Relaxed structures: TiC2O6

In TiC2O6, one Ti atom in 4 was replaced by Zr or Bi. All runs used one cell of 36 atoms, in which the atoms and the lattice relaxed.

TiC2O6 (P21/c), relaxed in PBEsol:
{"group": "P2_1/c", "cell": {"a": 4.754, "b": 7.995, "c": 6.831, "beta": 120.86}, "sites": [["C", "4e", 0.3622, 0.192, 0.8011], ["O", "4e", 0.2079, 0.0782, 0.841], ["O", "4e", 0.2243, 0.1645, 0.2298], ["O", "4e", 0.3574, 0.6664, 0.6731], ["Ti", "2a", 0, 0, 0]]}

TiC2O6 (P21/c), relaxed in r2SCAN+rVV10 (doubtful: it relaxed to a cell whose proportions differ from the given one's by over 8%):
{"group": "P2_1/c", "cell": {"a": 4.675, "b": 8.022, "c": 6.079, "beta": 119.15}, "sites": [["C", "4e", 0.3728, 0.1905, 0.7933], ["O", "4e", 0.2098, 0.067, 0.8094], ["O", "4e", 0.2429, 0.1638, 0.2488], ["O", "4e", 0.3438, 0.6724, 0.6811], ["Ti", "2a", 0, 0, 0]]}

Zr substituting for Ti in TiC2O6 (P21/c), 1 in 4, relaxed in HSE06:
{"group": "P-1", "cell": {"a": 7.041, "b": 8.48, "c": 9.349, "alpha": 110.91, "beta": 105.31, "gamma": 104.13}, "sites": [["C", "2i", 0.0311, 0.2441, 0.8153], ["C", "2i", 0.039, 0.3382, 0.3223], ["C", "2i", 0.4614, 0.165, 0.6888], ["C", "2i", 0.4878, 0.2779, 0.1927], ["O", "2i", 0.0191, 0.6791, 0.5647], ["O", "2i", 0.0295, 0.8001, 0.8177], ["O", "2i", 0.0367, 0.7557, 0.3246], ["O", "2i", 0.0713, 0.8816, 0.1603], ["O", "2i", 0.1669, 0.4873, 0.346], ["O", "2i", 0.2021, 0.3722, 0.9308], ["O", "2i", 0.3171, 0.1465, 0.0843], ["O", "2i", 0.3333, 0.0097, 0.6508], ["O", "2i", 0.422, 0.594, 0.8341], ["O", "2i", 0.4312, 0.722, 0.6676], ["O", "2i", 0.4574, 0.8065, 0.411], ["O", "2i", 0.4897, 0.7019, 0.1704], ["Ti", "1e", 0.5, 0.5, 0], ["Ti", "2i", 0.2463, 0.7461, 0.4959], ["Zr", "1a", 0, 0, 0]]}

Zr substituting for Ti in TiC2O6 (P21/c), 1 in 4, relaxed in PBEsol:
{"group": "P-1", "cell": {"a": 7.007, "b": 8.52, "c": 9.367, "alpha": 110.95, "beta": 105.2, "gamma": 104.1}, "sites": [["C", "2i", 0.0308, 0.2389, 0.8121], ["C", "2i", 0.0379, 0.3404, 0.3191], ["C", "2i", 0.4632, 0.1638, 0.691], ["C", "2i", 0.489, 0.2805, 0.1942], ["O", "2i", 0.0185, 0.6775, 0.5665], ["O", "2i", 0.0318, 0.7988, 0.8217], ["O", "2i", 0.0343, 0.7611, 0.329], ["O", "2i", 0.0737, 0.8883, 0.1653], ["O", "2i", 0.1649, 0.49, 0.3414], ["O", "2i", 0.2008, 0.369, 0.9297], ["O", "2i", 0.3174, 0.148, 0.0842], ["O", "2i", 0.3338, 0.0094, 0.6556], ["O", "2i", 0.4187, 0.5906, 0.8316], ["O", "2i", 0.4314, 0.7199, 0.6653], ["O", "2i", 0.4552, 0.8098, 0.4103], ["O", "2i", 0.4862, 0.7004, 0.1684], ["Ti", "1e", 0.5, 0.5, 0], ["Ti", "2i", 0.245, 0.747, 0.4964], ["Zr", "1a", 0, 0, 0]]}

Zr substituting for Ti in TiC2O6 (P21/c), 1 in 4, relaxed in r2SCAN (doubtful: it relaxed to a cell whose proportions differ from the given one's by over 8%):
{"group": "P-1", "cell": {"a": 6.468, "b": 8.386, "c": 9.432, "alpha": 111.91, "beta": 104.87, "gamma": 101.12}, "sites": [["C", "2i", 0.0223, 0.2374, 0.8134], ["C", "2i", 0.0469, 0.3428, 0.3216], ["C", "2i", 0.4557, 0.1605, 0.6906], ["C", "2i", 0.4962, 0.2834, 0.1932], ["O", "2i", 0.0067, 0.3248, 0.4417], ["O", "2i", 0.0271, 0.7686, 0.3291], ["O", "2i", 0.0409, 0.793, 0.8205], ["O", "2i", 0.0883, 0.8895, 0.1665], ["O", "2i", 0.1751, 0.4897, 0.3399], ["O", "2i", 0.1838, 0.3724, 0.935], ["O", "2i", 0.3254, 0.0081, 0.6587], ["O", "2i", 0.3349, 0.145, 0.0774], ["O", "2i", 0.4092, 0.5859, 0.829], ["O", "2i", 0.4378, 0.7119, 0.6641], ["O", "2i", 0.4765, 0.7072, 0.1653], ["O", "2i", 0.4785, 0.8125, 0.4184], ["Ti", "1e", 0.5, 0.5, 0], ["Ti", "2i", 0.2452, 0.7468, 0.4965], ["Zr", "1a", 0, 0, 0]]}

Bi substituting for Ti in TiC2O6 (P21/c), 1 in 4, spin-polarized, relaxed in HSE06:
{"group": "P-1", "cell": {"a": 7.38, "b": 8.032, "c": 9.161, "alpha": 109.31, "beta": 106.41, "gamma": 104.15}, "sites": [["Bi", "1a", 0, 0, 0], ["C", "2i", 0.0406, 0.2443, 0.792], ["C", "2i", 0.0736, 0.3409, 0.337], ["C", "2i", 0.4735, 0.1972, 0.6698], ["C", "2i", 0.474, 0.2036, 0.1341], ["O", "2i", 0.0136, 0.7237, 0.3371], ["O", "2i", 0.0708, 0.7782, 0.6585], ["O", "2i", 0.0834, 0.8869, 0.196], ["O", "2i", 0.1267, 0.2955, 0.2126], ["O", "2i", 0.1731, 0.5066, 0.4571], ["O", "2i", 0.2166, 0.3456, 0.9098], ["O", "2i", 0.3168, 0.0524, 0.6232], ["O", "2i", 0.3168, 0.0711, 0.0102], ["O", "2i", 0.4262, 0.7974, 0.4219], ["O", "2i", 0.4287, 0.6516, 0.8785], ["O", "2i", 0.4641, 0.8117, 0.7276], ["O", "2i", 0.4676, 0.6587, 0.1919], ["Ti", "1e", 0.5, 0.5, 0], ["Ti", "2i", 0.2491, 0.7763, 0.5341]]}

Bi substituting for Ti in TiC2O6 (P21/c), 1 in 4, spin-polarized, relaxed in r2SCAN:
{"group": "P-1", "cell": {"a": 7.002, "b": 7.851, "c": 9.283, "alpha": 110.56, "beta": 107.12, "gamma": 100.23}, "sites": [["Bi", "1a", 0, 0, 0], ["C", "2i", 0.0302, 0.2535, 0.7984], ["C", "2i", 0.0894, 0.3423, 0.3448], ["C", "2i", 0.4559, 0.1969, 0.6578], ["C", "2i", 0.4798, 0.1963, 0.1211], ["O", "2i", 0.0214, 0.7135, 0.3305], ["O", "2i", 0.053, 0.7803, 0.6509], ["O", "2i", 0.0974, 0.8769, 0.1928], ["O", "2i", 0.1345, 0.3027, 0.2155], ["O", "2i", 0.1929, 0.5034, 0.471], ["O", "2i", 0.2082, 0.3555, 0.9193], ["O", "2i", 0.2991, 0.0541, 0.6179], ["O", "2i", 0.3224, 0.0687, 0.9926], ["O", "2i", 0.4108, 0.6629, 0.8886], ["O", "2i", 0.4582, 0.7996, 0.4451], ["O", "2i", 0.473, 0.8192, 0.7411], ["O", "2i", 0.474, 0.6603, 0.2006], ["Ti", "1e", 0.5, 0.5, 0], ["Ti", "2i", 0.2526, 0.7778, 0.5402]]}

Bi substituting for Ti in TiC2O6 (P21/c), 1 in 4, spin-polarized, relaxed in r2SCAN+rVV10:
{"group": "P-1", "cell": {"a": 6.72, "b": 7.749, "c": 9.27, "alpha": 111.34, "beta": 107.92, "gamma": 97.56}, "sites": [["Bi", "1a", 0, 0, 0], ["C", "2i", 0.0206, 0.2668, 0.8094], ["C", "2i", 0.1005, 0.3417, 0.3515], ["C", "2i", 0.4365, 0.194, 0.6466], ["C", "2i", 0.4836, 0.1943, 0.1148], ["O", "2i", 0.0291, 0.7002, 0.3207], ["O", "2i", 0.037, 0.783, 0.6411], ["O", "2i", 0.1092, 0.865, 0.1858], ["O", "2i", 0.1365, 0.3046, 0.2177], ["O", "2i", 0.1991, 0.3715, 0.9346], ["O", "2i", 0.2073, 0.5018, 0.4801], ["O", "2i", 0.2806, 0.0496, 0.6062], ["O", "2i", 0.3222, 0.0737, 0.9815], ["O", "2i", 0.3975, 0.6677, 0.8909], ["O", "2i", 0.4779, 0.8265, 0.7499], ["O", "2i", 0.4826, 0.7981, 0.4591], ["O", "2i", 0.4919, 0.6669, 0.2083], ["Ti", "1e", 0.5, 0.5, 0], ["Ti", "2i", 0.2531, 0.7761, 0.54]]}
